Relaxed structures: Ag2Al2SSe3

In Ag2Al2SSe3, one S atom in 4 was replaced by P, Te or I. All runs used one cell of 32 atoms, in which the atoms and the lattice relaxed.

Ag2Al2SSe3 (C2), relaxed in PBEsol (GPAW):
{"group": "C2", "cell": {"a": 12.278, "b": 5.89, "c": 5.79, "beta": 117.98}, "sites": [["Ag", "4c", 0.1145, 0.9913, 0.8267], ["Al", "4c", 0.124, 0.4874, 0.3761], ["S", "2b", 0, 0.2906, 0.5], ["Se", "2a", 0, 0.7165, 0], ["Se", "4c", 0.2425, 0.2264, 0.2666]]}

P substituting for S in Ag2Al2SSe3 (C2), 1 in 4, spin-polarized, relaxed in r2SCAN (VASP):
32
Lattice="2.8021 6.0226 -5.0986 -2.8021 6.0226 5.0986 12.3107 0 -0.0428" pbc="T T T"
Ag 13.296 5.959 -4.242
Se 11.24 4.399 -3.736
Se 4.992 7.429 -3.72
Al 9.491 5.951 -3.194
P 7.556 4.825 -2.571
S 1.401 7.837 -2.549
Al 11.844 2.925 -1.958
Al 11.844 8.969 -1.994
Al 5.622 5.951 -1.947
Se 3.872 4.399 -1.405
Se 10.121 7.429 -1.421
Se 3.969 10.388 -1.324
Ag 7.984 2.971 -1.089
Ag 1.816 5.959 -0.899
Ag 8.023 8.943 -0.883
Se 6.201 1.26 -0.03
Se 12.276 4.268 -0.018
Se 6.109 7.282 -0.013
Se 0.035 10.29 -0.025
Ag 4.287 2.921 0.84
Ag 10.395 5.966 0.868
Ag 4.327 8.994 1.046
Se 8.341 4.365 1.281
Se 2.2 7.375 1.394
Al 6.61 5.926 1.885
Al 0.466 8.948 1.915
Al 0.467 2.947 1.951
S 4.754 4.784 2.528
S -1.401 7.82 2.549
Al 2.898 5.926 3.171
Se 7.309 7.375 3.662
Ag -0.887 5.966 4.188

P substituting for S in Ag2Al2SSe3 (C2), 1 in 4, spin-polarized, relaxed in PBEsol (GPAW):
32
Lattice="2.7755 5.9405 -5.0196 -2.7755 5.9405 5.0196 12.3411 0 0.0388" pbc="T T T"
Ag 13.286 5.857 -4.041
Se 4.985 7.31 -3.701
Al 9.491 5.868 -3.094
P 7.558 4.734 -2.49
S 1.388 7.721 -2.51
Al 11.846 2.894 -1.852
Al 5.626 5.868 -1.887
Al 11.845 8.859 -1.888
Se 3.871 4.321 -1.303
Se 10.132 7.31 -1.28
Se 3.962 10.24 -1.226
Ag 8.04 2.905 -1.037
Ag 1.83 5.857 -0.94
Ag 8.057 8.806 -0.874
Se 6.216 1.316 0.021
Se 6.125 7.256 0.018
Se 0.035 10.222 -0.023
Se 12.306 4.281 0.062
Ag 4.284 2.866 0.913
Ag 10.413 5.868 0.979
Ag 4.301 8.845 1.075
Se 8.379 4.3 1.264
Se 2.22 7.252 1.333
Se 8.47 10.262 1.342
Al 0.496 2.918 1.926
Al 6.643 5.862 1.893
Al 0.495 8.835 1.891
S 4.783 4.701 2.529
S -1.388 7.699 2.51
Al 2.922 5.862 3.165
Se 7.346 7.252 3.726
Ag -0.848 5.868 4.08

Te substituting for S in Ag2Al2SSe3 (C2), 1 in 4, relaxed in r2SCAN (VASP):
32
Lattice="2.8274 5.9937 -5.2327 -2.8274 5.9937 5.2327 12.3811 0 -0.0626" pbc="T T T"
Ag 13.424 6.001 -4.445
Se 11.393 4.39 -3.878
Se 5.031 7.423 -3.746
Al 9.643 5.936 -3.355
Te 7.604 4.514 -2.648
S 1.414 7.798 -2.616
Al 11.944 2.912 -2.068
Al 11.962 8.953 -1.989
Al 5.566 5.936 -1.94
Se 10.178 7.423 -1.55
Se 3.816 4.39 -1.418
Ag 1.784 6.001 -0.85
Ag 8.08 8.931 -0.888
Ag 8.212 2.807 -0.585
Se 12.315 4.228 -0.104
Se 6.179 1.216 -0.043
Se 6.202 7.21 -0.019
Se 0.067 10.221 0.042
Ag 4.169 8.801 0.523
Ag 10.473 6.022 0.725
Ag 4.301 2.938 0.825
Se 8.479 4.436 1.487
Se 2.174 7.35 1.462
Al 0.419 2.959 1.926
Al 6.638 5.904 1.952
Al 0.437 8.905 2.005
S 4.777 4.754 2.585
S -1.414 7.74 2.616
Al 2.916 5.904 3.219
Se 1.075 4.436 3.683
Se 7.379 7.35 3.708
Ag -0.919 6.022 4.445

Te substituting for S in Ag2Al2SSe3 (C2), 1 in 4, relaxed in PBEsol (GPAW):
32
Lattice="2.7867 5.9014 -5.1572 -2.7867 5.9014 5.1572 12.4329 0 0.0627" pbc="T T T"
Ag 13.423 5.894 -4.248
Se 5.039 7.311 -3.708
Al 9.645 5.852 -3.225
S 1.393 7.637 -2.579
Te 7.61 4.412 -2.547
Al 11.965 2.869 -1.925
Al 5.574 5.852 -1.87
Al 11.989 8.818 -1.847
Se 10.18 7.311 -1.386
Se 3.81 4.316 -1.325
Ag 1.797 5.894 -0.846
Ag 8.114 8.804 -0.807
Ag 8.238 2.75 -0.514
Se 6.193 1.249 0.026
Se 12.36 4.22 0.022
Se 6.24 7.15 0.037
Se 0.073 10.121 0.041
Ag 4.195 8.651 0.577
Ag 10.521 5.937 0.839
Ag 4.319 2.903 0.87
Se 2.213 7.218 1.424
Se 8.623 10.217 1.388
Se 8.552 4.36 1.509
Al 0.444 2.917 1.91
Al 6.691 5.81 1.993
Al 0.468 8.77 1.988
S 4.823 4.64 2.61
S -1.393 7.587 2.579
Al 2.955 5.81 3.227
Se 1.094 4.36 3.711
Se 7.433 7.218 3.796
Ag -0.874 5.937 4.381

I substituting for S in Ag2Al2SSe3 (C2), 1 in 4, relaxed in r2SCAN (VASP):
32
Lattice="2.8518 6.0253 -5.2496 -2.8518 6.0253 5.2496 12.4626 0 -0.0772" pbc="T T T"
Ag 13.414 6.065 -4.487
Se 5.039 7.44 -3.807
Al 9.859 6.063 -3.419
I 7.657 4.599 -2.663
S 1.426 7.84 -2.625
Al 12.055 2.955 -2.072
Al 12.055 8.996 -2.003
Al 5.456 6.063 -1.907
Se 10.275 7.44 -1.52
Se 3.875 4.373 -1.396
Ag 8.188 9.01 -1.031
Ag 1.9 6.065 -0.84
Ag 8.325 2.579 -0.37
Se 12.45 4.284 -0.115
Se 6.353 7.264 -0.06
Se 6.109 1.239 -0.018
Se 0.012 10.31 0.038
Ag 4.138 8.604 0.293
Ag 10.57 6.007 0.779
Ag 4.275 2.985 0.954
Se 8.587 10.398 1.318
Se 8.53 4.445 1.469
Se 2.17 7.423 1.492
Al 0.407 2.971 1.926
Al 6.703 5.948 1.939
Al 0.408 8.98 1.995
S 4.805 4.863 2.586
S -1.426 7.801 2.625
Al 2.908 5.948 3.233
Se 1.08 4.445 3.703
Se 7.44 7.423 3.68
Ag -0.96 6.007 4.394

I substituting for S in Ag2Al2SSe3 (C2), 1 in 4, relaxed in PBEsol (GPAW):
32
Lattice="2.8042 5.9364 -5.1548 -2.8042 5.9364 5.1548 12.4991 0 0.0569" pbc="T T T"
Ag 13.374 5.932 -4.223
Se 5.028 7.317 -3.76
Al 9.885 5.996 -3.297
S 1.402 7.682 -2.577
I 7.652 4.539 -2.549
Al 12.056 2.906 -1.909
Al 5.418 5.996 -1.801
Al 12.064 8.865 -1.842
Se 3.877 4.257 -1.274
Se 10.275 7.317 -1.338
Ag 8.216 8.865 -1.002
Ag 1.93 5.932 -0.875
Ag 8.285 2.592 -0.381
Se 6.108 1.287 0.047
Se 12.49 4.289 0.015
Se 6.392 7.223 0.01
Se 0.01 10.225 0.042
Ag 4.215 8.528 0.438
Ag 10.6 5.907 0.909
Ag 4.283 2.929 1.059
Se 8.622 10.194 1.331
Se 2.205 7.288 1.416
Se 8.586 4.364 1.492
Al 0.435 2.929 1.899
Al 6.764 5.874 1.991
Al 0.443 8.843 1.966
S 4.847 4.78 2.606
S -1.402 7.646 2.577
Al 2.931 5.874 3.22
Se 1.108 4.364 3.72
Se 7.49 7.288 3.796
Ag -0.905 5.907 4.303
